Relaxed structures: AlSiCN

In AlSiCN, a fraction x of the Al atoms was replaced by In. Every composition used one cell of 12 atoms with 3 of these sites, and the atoms and the lattice relaxed.

AlSiCN (P3m1), relaxed in r2SCAN (VASP):
{"group": "P3m1", "cell": {"a": 3.089, "c": 5.02}, "sites": [["Al", "1a", 0, 0, 0.0004], ["C", "1a", 0, 0, 0.6016], ["N", "1c", "2/3", "1/3", 0.1295], ["Si", "1c", "2/3", "1/3", 0.4898]]}

AlSiCN (P3m1), relaxed in PBEsol (VASP):
{"group": "P3m1", "cell": {"a": 3.095, "c": 5.028}, "sites": [["Al", "1a", 0, 0, 0.9999], ["C", "1a", 0, 0, 0.3986], ["N", "1c", "2/3", "1/3", 0.8703], ["Si", "1c", "2/3", "1/3", 0.5099]]}

AlSiCN (P3m1), relaxed in WC (GPAW):
{"group": "P3m1", "cell": {"a": 3.099, "c": 5.038}, "sites": [["Al", "1a", 0, 0, 0.9997], ["C", "1a", 0, 0, 0.6015], ["N", "1c", "2/3", "1/3", 0.1298], ["Si", "1c", "2/3", "1/3", 0.4903]]}

AlSiCN (P3m1), relaxed in SCAN+rVV10 (VASP):
{"group": "P3m1", "cell": {"a": 3.084, "c": 5.009}, "sites": [["Al", "1a", 0, 0, 0.0009], ["C", "1a", 0, 0, 0.6016], ["N", "1c", "2/3", "1/3", 0.1292], ["Si", "1c", "2/3", "1/3", 0.4895]]}

AlSiCN (P3m1), relaxed in PBE0 (VASP):
{"group": "P3m1", "cell": {"a": 3.085, "c": 5.009}, "sites": [["Al", "1a", 0, 0, 0.9995], ["C", "1a", 0, 0, 0.3988], ["N", "1b", "1/3", "2/3", 0.8702], ["Si", "1b", "1/3", "2/3", 0.5102]]}

Al2InSi3C3N3 (P31m), relaxed in PBEsol (VASP):
{"group": "P31m", "cell": {"a": 5.449, "c": 5.167}, "sites": [["Al", "2b", "1/3", "2/3", 0.9979], ["C", "1a", 0, 0, 0.4349], ["C", "2b", "1/3", "2/3", 0.3895], ["In", "1a", 0, 0, 0.0139], ["N", "3c", 0, 0.6347, 0.8588], ["Si", "3c", 0, 0.6581, 0.512]]}

Al2InSi3C3N3 (P31m), relaxed in WC (GPAW):
{"group": "P31m", "cell": {"a": 5.453, "c": 5.174}, "sites": [["Al", "2b", "1/3", "2/3", 0.9984], ["C", "1a", 0, 0, 0.4341], ["C", "2b", "1/3", "2/3", 0.3897], ["In", "1a", 0, 0, 0.0138], ["N", "3c", 0, 0.6355, 0.859], ["Si", "3c", 0, 0.6583, 0.5117]]}

Al2InSi3C3N3 (P31m), relaxed in SCAN+rVV10 (VASP):
{"group": "P31m", "cell": {"a": 5.436, "c": 5.149}, "sites": [["Al", "2b", "1/3", "2/3", 0.9976], ["C", "1a", 0, 0, 0.4361], ["C", "2b", "1/3", "2/3", 0.3892], ["In", "1a", 0, 0, 0.0134], ["N", "3c", 0, 0.6333, 0.8588], ["Si", "3c", 0, 0.6578, 0.5123]]}

Al2InSi3C3N3 (P31m), relaxed in PBE0 (VASP):
{"group": "P31m", "cell": {"a": 5.437, "c": 5.147}, "sites": [["Al", "2b", "1/3", "2/3", 0.997], ["C", "1a", 0, 0, 0.4351], ["C", "2b", "1/3", "2/3", 0.3898], ["In", "1a", 0, 0, 0.0129], ["N", "3c", 0, 0.6342, 0.859], ["Si", "3c", 0, 0.658, 0.5126]]}

Al2InSi3C3N3 (P31m), relaxed in HSE06 (VASP):
{"group": "P31m", "cell": {"a": 5.439, "c": 5.15}, "sites": [["Al", "2b", "1/3", "2/3", 0.0029], ["C", "1a", 0, 0, 0.5649], ["C", "2b", "1/3", "2/3", 0.6102], ["In", "1a", 0, 0, 0.9871], ["N", "3c", 0, 0.3657, 0.1411], ["Si", "3c", 0, 0.342, 0.4874]]}

AlIn2Si3C3N3 (P31m), relaxed in PBEsol (VASP):
{"group": "P31m", "cell": {"a": 5.541, "c": 5.321}, "sites": [["Al", "1a", 0, 0, 0.9938], ["C", "1a", 0, 0, 0.3815], ["C", "2b", "1/3", "2/3", 0.4245], ["In", "2b", "1/3", "2/3", 0.0152], ["N", "3c", 0, 0.3052, 0.8469], ["Si", "3c", 0, 0.3257, 0.5135]]}

AlIn2Si3C3N3 (P31m), relaxed in PBE0 (VASP):
{"group": "P31m", "cell": {"a": 5.535, "c": 5.303}, "sites": [["Al", "1a", 0, 0, 0.9921], ["C", "1a", 0, 0, 0.3817], ["C", "2b", "1/3", "2/3", 0.4247], ["In", "2b", "1/3", "2/3", 0.0142], ["N", "3c", 0, 0.305, 0.8472], ["Si", "3c", 0, 0.3256, 0.5144]]}

AlIn2Si3C3N3 (P31m), relaxed in HSE06 (VASP):
{"group": "P31m", "cell": {"a": 5.537, "c": 5.305}, "sites": [["Al", "1a", 0, 0, 0.9921], ["C", "1a", 0, 0, 0.3817], ["C", "2b", "1/3", "2/3", 0.4247], ["In", "2b", "1/3", "2/3", 0.0141], ["N", "3c", 0, 0.6949, 0.8472], ["Si", "3c", 0, 0.6743, 0.5144]]}

InSiCN (P3m1), relaxed in PBEsol (VASP):
{"group": "P3m1", "cell": {"a": 3.25, "c": 5.484}, "sites": [["C", "1a", 0, 0, 0.4149], ["In", "1a", 0, 0, 0.014], ["N", "1c", "2/3", "1/3", 0.8352], ["Si", "1c", "2/3", "1/3", 0.5146]]}

InSiCN (P3m1), relaxed in WC (GPAW):
{"group": "P3m1", "cell": {"a": 3.25, "c": 5.484}, "sites": [["C", "1a", 0, 0, 0.5854], ["In", "1a", 0, 0, 0.9861], ["N", "1c", "2/3", "1/3", 0.1642], ["Si", "1c", "2/3", "1/3", 0.4856]]}

InSiCN (P3m1), relaxed in SCAN+rVV10 (VASP):
{"group": "P3m1", "cell": {"a": 3.247, "c": 5.481}, "sites": [["C", "1a", 0, 0, 0.4153], ["In", "1a", 0, 0, 0.0137], ["N", "1c", "2/3", "1/3", 0.8342], ["Si", "1c", "2/3", "1/3", 0.5155]]}

InSiCN (P3m1), relaxed in PBE0 (VASP):
{"group": "P3m1", "cell": {"a": 3.25, "c": 5.468}, "sites": [["C", "1a", 0, 0, 0.5851], ["In", "1a", 0, 0, 0.9873], ["N", "1b", "1/3", "2/3", 0.1645], ["Si", "1b", "1/3", "2/3", 0.4843]]}

InSiCN (P3m1), relaxed in HSE06 (VASP):
{"group": "P3m1", "cell": {"a": 3.251, "c": 5.469}, "sites": [["C", "1a", 0, 0, 0.415], ["In", "1a", 0, 0, 0.0126], ["N", "1b", "1/3", "2/3", 0.8354], ["Si", "1b", "1/3", "2/3", 0.5157]]}
